Relaxed structures: Nb5C2N3

In Nb5C2N3, every Nb atom was replaced by Zr or Ta. Each began in the structure of Nb5C2N3, and the atoms and the lattice relaxed within its symmetry.

Ta5C2N3 (R-3m), unstable to distortion according to a learned potential, relaxed in PBE:
{"group": "R-3m", "cell": {"a": 3.13, "c": 38.892}, "sites": [["C", "6c", 0, 0, 0.4002], ["N", "3a", 0, 0, 0], ["N", "6c", 0, 0, 0.1999], ["Ta", "3b", 0, 0, 0.5], ["Ta", "6c", 0, 0, 0.0982], ["Ta", "6c", 0, 0, 0.2978]]}

Zr5C2N3 (R-3m), held on the lattice of Nb5C2N3, relaxed in PBE:
{"group": "R-3m", "cell": {"a": 3.138, "c": 38.824}, "sites": [["C", "6c", 0, 0, 0.4001], ["N", "3a", 0, 0, 0], ["N", "6c", 0, 0, 0.199], ["Zr", "3b", 0, 0, 0.5], ["Zr", "6c", 0, 0, 0.1002], ["Zr", "6c", 0, 0, 0.2995]]}
